Zr2FeCoNi2GaAl (Pmm2)

This crystal was derived from Ti2Co2Ni2GaAl (P-4m2) by making a 1 + 1 superlattice of Co and Fe (001) planes, then replacing Ti by Zr.

We optimised the atoms and lattice with plane-wave r2SCAN in VASP, keeping the symmetry. For comparison we relaxed it with PBEsol (VASP) and the machine-learned potential SevenNet-0.

Computing times, on virtual CPUs of a shared Intel Xeon server
Method | k-points | One run
r2SCAN (VASP) | 10×10×7 | not given
r2SCAN (GPAW) | 10×10×7 | 20 min on 8 CPUs
PBEsol (VASP) | 10×10×7 | not given
SevenNet-0 | n/a | under 1 s on 1 CPU
PBEsol+DMFT (w2dynamics) | 8×8×6 | not given
One run is the wall time to compute the 8-atom cell from scratch, at fixed geometry with those k-points, plus any analysis of its bands, orbitals and charges, which differs between methods. DMFT's k-points and times are for primitive cells, which can have fewer atoms, and one run covers its bands and all the iterations of its loop.

r2SCAN tends to overstate a metal's moments. The density of states is a broadened average over interpolated bands, and can be 20% or more from the value at the Fermi level itself. The spins were started parallel, and another order may lie lower.

The crystal is orthorhombic (Pmm2). Its primitive cell in JSON:
{"lattice_angstrom": [[4.3047, 0.0, 0.0], [0.0, 4.2995, 0.0], [0.0, 0.0, 6.0868]], "species": ["Al", "Zr", "Zr", "Fe", "Co", "Ni", "Ni", "Ga"], "fractional": [[0.0, 0.0, 0.4967], [0.0, 0.0, 0.0009], [0.5, 0.5, 0.4993], [0.0, 0.5, 0.2513], [0.5, 0.0, 0.7485], [0.0, 0.5, 0.7471], [0.5, 0.0, 0.2525], [0.5, 0.5, 0.0038]]}

At 0 K, SevenNet-0 finds no imaginary vibration in a supercell of 64 atoms.

Formation energy (eV/atom): r2SCAN gives −0.460, PBEsol gives −0.489, SevenNet-0 gives −0.506
Spin moment per atom (μB): r2SCAN gives 0.37, PBEsol gives 0.06
Volume per atom (Å³): r2SCAN gives 14.08, PBEsol gives 13.63, SevenNet-0 gives 14.13
Bulk modulus (GPa): SevenNet-0 gives 153
Density of states at E_F (states/eV per atom): r2SCAN gives 0.37, PBEsol gives 0.73

It has no band gap in r2SCAN. Dynamical mean-field theory (PBEsol+DMFT in w2dynamics; U = 7.3 eV and J = 0.88 eV on Co d; U = 6.6 eV and J = 0.82 eV on Fe d; U = 8.5 eV and J = 0.93 eV on Ni d) describes the paramagnet at 600 K. Such results depend on U and J. The paramagnet is a Fermi liquid. It has a mass enhancement of 1.7 and unscreened d moments of up to 0.8 μB.